Relaxed structures: NaLiAs2Se4

A uniaxial stress strained NaLiAs2Se4 along [010]. Positive strain is tensile. Indices refer to the conventional cell of the ordered crystal (Cm). The atoms and the rest of the lattice relaxed, so that the only stress is the imposed one.

NaLiAs2Se4 (Cm), unstable to distortion according to a learned potential, relaxed in PBEsol (GPAW):
{"group": "Cm", "cell": {"a": 5.587, "b": 5.482, "c": 11.702, "beta": 93.83}, "sites": [["As", "2a", 0.1938, 0, 0.7753], ["As", "2a", 0.2019, 0, 0.296], ["Li", "2a", 0.2523, 0.5, 0.5022], ["Na", "2a", 0.2476, 0.5, 0.0029], ["Se", "2a", 0.2437, 0, 0.9748], ["Se", "2a", 0.2524, 0.5, 0.7324], ["Se", "2a", 0.2563, 0.5, 0.2582], ["Se", "2a", 0.2587, 0, 0.4952]]}

NaLiAs2Se4 (Cm), -2% uniaxial strain along [010], relaxed in PBEsol (GPAW):
{"group": "Cm", "cell": {"a": 5.602, "b": 5.373, "c": 11.814, "beta": 93.75}, "sites": [["As", "2a", 0.1934, 0, 0.7739], ["As", "2a", 0.2023, 0, 0.2974], ["Li", "2a", 0.2516, 0.5, 0.5037], ["Na", "2a", 0.2492, 0.5, 0.0057], ["Se", "2a", 0.2444, 0, 0.9714], ["Se", "2a", 0.2515, 0.5, 0.7314], ["Se", "2a", 0.2562, 0.5, 0.2587], ["Se", "2a", 0.2579, 0, 0.4949]]}

NaLiAs2Se4 (Cm), -1% uniaxial strain along [010], relaxed in PBEsol (GPAW):
{"group": "Cm", "cell": {"a": 5.594, "b": 5.427, "c": 11.751, "beta": 93.79}, "sites": [["As", "2a", 0.1935, 0, 0.7747], ["As", "2a", 0.2022, 0, 0.2966], ["Li", "2a", 0.2521, 0.5, 0.5028], ["Na", "2a", 0.2482, 0.5, 0.0041], ["Se", "2a", 0.2439, 0, 0.9734], ["Se", "2a", 0.2518, 0.5, 0.732], ["Se", "2a", 0.2563, 0.5, 0.2584], ["Se", "2a", 0.2585, 0, 0.4951]]}

NaLiAs2Se4 (Cm), +1% uniaxial strain along [010], relaxed in PBEsol (GPAW):
{"group": "Cm", "cell": {"a": 5.58, "b": 5.537, "c": 11.659, "beta": 93.86}, "sites": [["As", "2a", 0.1939, 0, 0.7758], ["As", "2a", 0.2016, 0, 0.2955], ["Li", "2a", 0.2523, 0.5, 0.5016], ["Na", "2a", 0.2471, 0.5, 0.002], ["Se", "2a", 0.2435, 0, 0.976], ["Se", "2a", 0.253, 0.5, 0.7326], ["Se", "2a", 0.2563, 0.5, 0.2582], ["Se", "2a", 0.2588, 0, 0.4954]]}

NaLiAs2Se4 (Cm), +2% uniaxial strain along [010], relaxed in PBEsol (GPAW):
{"group": "Cm", "cell": {"a": 5.574, "b": 5.592, "c": 11.623, "beta": 93.91}, "sites": [["As", "2a", 0.2987, 0, 0.7049], ["As", "2a", 0.306, 0, 0.2239], ["Li", "2a", 0.2476, 0.5, 0.4988], ["Na", "2a", 0.2533, 0.5, 0.9986], ["Se", "2a", 0.2411, 0, 0.5046], ["Se", "2a", 0.2436, 0.5, 0.7418], ["Se", "2a", 0.2464, 0.5, 0.2671], ["Se", "2a", 0.2567, 0, 0.023]]}

NaLiAs2Se4 (Cm), +2% uniaxial strain along [010], other dimensions held, relaxed in PBEsol (GPAW):
{"group": "Cm", "cell": {"a": 5.586, "b": 5.592, "c": 11.7, "beta": 93.81}, "sites": [["As", "2a", 0.2979, 0, 0.7039], ["As", "2a", 0.3065, 0, 0.2243], ["Li", "2a", 0.2478, 0.5, 0.4983], ["Na", "2a", 0.2543, 0.5, 0.9981], ["Se", "2a", 0.2415, 0, 0.5049], ["Se", "2a", 0.2415, 0.5, 0.7412], ["Se", "2a", 0.2458, 0.5, 0.2673], ["Se", "2a", 0.2581, 0, 0.0248]]}
